Relaxed structures: Mg2CdHgTe4

In Mg2CdHgTe4, one Te atom in 16 was replaced by P, As or Sb. All runs used one cell of 32 atoms, in which the atoms and the lattice relaxed.

P substituting for Te in Mg2CdHgTe4 (I-4), 1 in 16, relaxed in r2SCAN:
32
Lattice="6.4582 6.4646 -0.0039 -6.4896 6.4958 -0.0051 6.4751 -0.0246 12.9274" pbc="T T T"
Hg -0.065 6.517 0.005
Mg 3.106 9.812 0.138
Hg 0.275 12.667 0.275
Te 4.827 8.04 1.514
Te 1.625 4.861 1.609
Te -1.684 8.14 1.66
P 1.731 11.272 1.659
Mg -3.38 6.375 3.101
Cd 0.145 9.893 3.055
Cd -0.063 3.207 3.187
Mg 3.24 6.503 3.201
Te 1.592 1.548 4.796
Te -1.662 4.912 4.795
Te 4.879 4.878 4.785
Te 1.565 8.085 4.785
Hg 3.234 3.22 6.391
Mg -0.034 6.488 6.426
Hg 3.198 9.704 6.433
Mg 6.455 6.449 6.469
Te 1.566 4.858 8.038
Te 4.878 1.61 8.071
Te 8.047 4.838 8.117
Te 4.864 8.087 8.079
Mg 6.445 3.213 9.74
Cd 3.187 6.489 9.71
Mg 6.432 9.731 9.701
Cd 9.706 6.473 9.75
Te 4.788 4.802 11.327
Te 8.066 8.157 11.326
Te 1.547 8.088 11.352
Te 4.869 11.337 11.354
Mg 3.215 9.704 12.909

P substituting for Te in Mg2CdHgTe4 (I-4), 1 in 16, relaxed in PBEsol:
32
Lattice="6.4209 6.4286 -0.003 -6.4483 6.4559 -0.003 6.4346 -0.0198 12.8013" pbc="T T T"
Hg -0.063 6.477 0.008
Mg 3.082 9.758 0.143
Hg 0.264 12.605 0.254
Te 4.824 7.993 1.489
Te 1.603 4.834 1.596
P 1.696 11.209 1.645
Te -1.653 8.091 1.655
Cd 0.14 9.832 3.033
Mg -3.367 6.339 3.064
Cd -0.063 3.189 3.157
Mg 3.226 6.472 3.169
Te 1.585 1.561 4.75
Te 4.85 4.835 4.739
Te -1.654 4.871 4.744
Te 1.557 8.056 4.74
Hg 3.215 3.206 6.335
Mg -0.032 6.448 6.364
Mg 6.42 6.415 6.405
Hg 3.184 9.651 6.371
Te 4.834 1.604 7.994
Te 1.575 4.831 7.965
Te 8.019 4.811 8.038
Te 4.82 8.042 8.001
Mg 6.408 3.199 9.648
Cd 3.173 6.452 9.617
Mg 6.395 9.675 9.611
Cd 9.649 6.438 9.653
Te 4.757 4.79 11.222
Te 1.54 8.024 11.248
Te 8.022 8.093 11.22
Te 4.844 11.292 11.249
Mg 3.201 9.648 12.788

As substituting for Te in Mg2CdHgTe4 (I-4), 1 in 16, spin-polarized, relaxed in r2SCAN:
32
Lattice="6.4765 6.4809 -0.0013 -6.4972 6.5014 -0.0054 6.491 -0.0171 12.9665" pbc="T T T"
Hg -0.05 6.515 0.008
Mg 3.16 9.788 0.074
Hg 0.25 12.708 0.221
Te 4.844 8.06 1.538
Te 1.637 4.869 1.617
Te -1.681 8.151 1.646
As 1.767 11.285 1.682
Cd 0.106 9.871 3.114
Cd -0.055 3.22 3.197
Mg -3.335 6.434 3.171
Mg 3.246 6.514 3.212
Te 1.594 1.573 4.83
Te -1.643 4.917 4.829
Te 4.877 4.896 4.818
Te 1.579 8.087 4.817
Hg 3.233 3.243 6.439
Mg -0.02 6.496 6.463
Mg 6.471 6.471 6.486
Hg 3.214 9.723 6.452
Te 4.89 1.619 8.096
Te 1.572 4.874 8.089
Te 8.065 4.855 8.125
Te 4.882 8.107 8.101
Mg 6.469 3.228 9.75
Cd 3.207 6.514 9.741
Mg 6.447 9.749 9.732
Cd 9.726 6.487 9.757
Te 4.82 4.822 11.344
Te 8.084 8.161 11.345
Te 1.562 8.119 11.375
Te 4.873 11.356 11.375
Mg 9.721 3.227 12.946

As substituting for Te in Mg2CdHgTe4 (I-4), 1 in 16, spin-polarized, relaxed in PBEsol:
32
Lattice="6.445 6.453 -0.0019 -6.4516 6.4595 -0.0022 6.4485 -0.0074 12.8338" pbc="T T T"
Hg -0.042 6.478 0.01
Mg 3.143 9.743 0.075
Hg 0.249 12.657 0.204
Te 4.846 8.023 1.515
Te 1.617 4.843 1.604
Te -1.643 8.107 1.637
As 1.743 11.229 1.673
Mg -3.314 6.402 3.13
Cd 0.109 9.813 3.087
Cd -0.053 3.204 3.167
Mg 3.236 6.487 3.177
Te 1.588 1.588 4.783
Te -1.633 4.875 4.779
Te 4.849 4.856 4.769
Te 1.577 8.062 4.772
Hg 3.215 3.234 6.378
Mg 6.439 6.443 6.413
Mg -0.014 6.458 6.398
Hg 3.206 9.675 6.387
Te 4.845 1.616 8.015
Te 1.583 4.85 8.015
Te 8.04 4.837 8.041
Te 4.845 8.067 8.019
Mg 6.433 3.221 9.649
Cd 3.196 6.484 9.642
Mg 6.415 9.702 9.635
Cd 9.674 6.463 9.654
Te 4.794 4.817 11.234
Te 8.043 8.106 11.233
Te 1.558 8.06 11.265
Te 4.856 11.321 11.265
Mg 3.215 9.681 12.811

Sb substituting for Te in Mg2CdHgTe4 (I-4), 1 in 16, spin-polarized, relaxed in r2SCAN:
32
Lattice="6.4885 6.4846 0.0005 -6.4852 6.4813 -0.0089 6.4963 -0.0065 13.1712" pbc="T T T"
Hg 0.009 6.469 0.005
Hg 0.187 12.754 0.038
Te -1.659 8.117 1.641
Te 4.852 8.082 1.593
Te 1.666 4.857 1.652
Sb 1.754 11.292 1.719
Cd -0.024 3.232 3.255
Mg 3.251 6.506 3.267
Cd 0.02 9.757 3.309
Mg -3.202 6.522 3.38
Te 1.596 1.612 4.945
Te 4.84 4.908 4.933
Te 1.608 8.041 4.933
Te -1.585 4.891 4.953
Hg 3.212 3.271 6.612
Mg 0.012 6.474 6.611
Mg 6.474 6.482 6.569
Hg 3.238 9.708 6.563
Te 4.895 1.627 8.225
Te 8.063 4.868 8.204
Te 4.907 8.102 8.221
Te 1.575 4.881 8.283
Cd 9.718 6.483 9.847
Mg 6.492 3.248 9.851
Cd 3.239 6.531 9.891
Mg 6.452 9.732 9.881
Te 4.878 4.843 11.484
Te 8.091 8.133 11.489
Te 1.592 8.155 11.516
Te 4.84 11.328 11.506
Mg 3.281 3.206 13.078
Mg 9.726 3.237 13.151

Sb substituting for Te in Mg2CdHgTe4 (I-4), 1 in 16, spin-polarized, relaxed in PBEsol:
32
Lattice="6.4702 6.4425 -0.0088 -6.4582 6.4305 -0.0178 6.4733 -0.0207 13.0279" pbc="T T T"
Hg 0.012 6.44 0.004
Hg 0.164 12.646 0.034
Te 1.639 4.821 1.628
Te 4.856 8.014 1.555
Te -1.625 8.075 1.615
Sb 1.754 11.218 1.693
Cd -0.018 3.187 3.206
Mg 3.236 6.465 3.219
Cd 0.031 9.715 3.246
Mg -3.152 6.46 3.321
Te 1.595 1.591 4.876
Te -1.565 4.818 4.896
Te 4.805 4.85 4.874
Te 1.592 8.003 4.865
Hg 3.191 3.23 6.527
Mg 0.024 6.415 6.534
Mg 6.453 6.424 6.481
Hg 3.233 9.627 6.471
Te 4.857 1.608 8.132
Te 8.056 4.828 8.106
Te 4.877 8.036 8.121
Te 1.59 4.831 8.195
Mg 6.485 3.207 9.736
Cd 9.682 6.441 9.731
Cd 3.239 6.472 9.777
Mg 6.434 9.655 9.768
Te 4.884 4.819 11.347
Te 1.577 8.042 11.389
Te 8.072 8.061 11.367
Te 4.813 11.253 11.367
Mg 3.289 3.192 12.938
Mg 9.683 3.193 13.001
